Computed properties of Hf2FeCo6 (C2/m)

The starting structure is a calculated one, made by putting other elements into a structure from the Materials Project or the Crystallography Open Database and relaxing it with the learned potential PET-OMat.

Method
Structure relaxed by PBEsol in the program VASP. Also run on that structure: r2SCAN (GPAW) and mBEEF (VASP). Relaxed separately: the machine-learned potential PET-OMat-S.

Computing times, on virtual CPUs of a shared Intel Xeon server
Method | k-points | One run
PBEsol (VASP) | 8×8×5 | not given
r2SCAN (GPAW) | 8×8×5 | 13 min on 8 CPUs
mBEEF (VASP) | 8×8×5 | not given
PET-OMat-S | n/a | under 1 s on 1 CPU
PBEsol+DMFT (w2dynamics) | 8×8×6 | not given
One run is the wall time to compute the 9-atom cell from scratch, at fixed geometry with those k-points, plus any analysis of its bands, orbitals and charges, which differs between methods. DMFT's k-points and times are for primitive cells, which can have fewer atoms, and one run covers its bands and all the iterations of its loop.

mBEEF is a meta-GGA that was fitted to molecules, solids and adsorption together. The density of states is a broadened average over interpolated bands, and can be 20% or more from the value at the Fermi level itself. The spins were started parallel, and another order may lie lower.

Structure
The crystal is monoclinic (C2/m). Its primitive cell in POSCAR format:
Hf2FeCo6
1.0
-0.6415 2.2269 -4.016
-0.6415 2.2269 4.016
6.1823 -0.0021 0
Fe Co Hf
1 6 2
Direct
0 0 0
0 0.5 0
0.5 0 0
0.9595 0.2936 0.3453
0.0405 0.7064 0.6547
0.7064 0.0405 0.6547
0.2936 0.9595 0.3453
0.3982 0.3982 0.7317
0.6018 0.6018 0.2683

Stability
At 0 K, PET-OMat-S finds no imaginary vibration in a supercell of 72 atoms.

Properties
Formation energy (eV/atom): PBEsol gives −0.273, PET-OMat-S gives −0.251
Spin moment per atom (μB): PBEsol gives 0.86, r2SCAN gives 1.16, mBEEF gives 1.14
Volume per atom (Å³): PBEsol gives 12.29, PET-OMat-S gives 12.80
Bulk modulus (GPa): PET-OMat-S gives 156
Density of states at E_F (states/eV per atom): PBEsol gives 1.35, r2SCAN gives 0.95, mBEEF gives 0.74

It has no band gap in PBEsol, and the states at the Fermi level are mainly Co d. Dynamical mean-field theory (PBEsol+DMFT in w2dynamics; U = 7.3 eV and J = 0.88 eV on Co d; U = 6.6 eV and J = 0.82 eV on Fe d) describes the paramagnet at 600 K. Such results depend on U and J. The paramagnet is a metal whose quasiparticles are damped, so its mass enhancement is rough. It has a mass enhancement of 1.9 and unscreened d moments of up to 1.1 μB.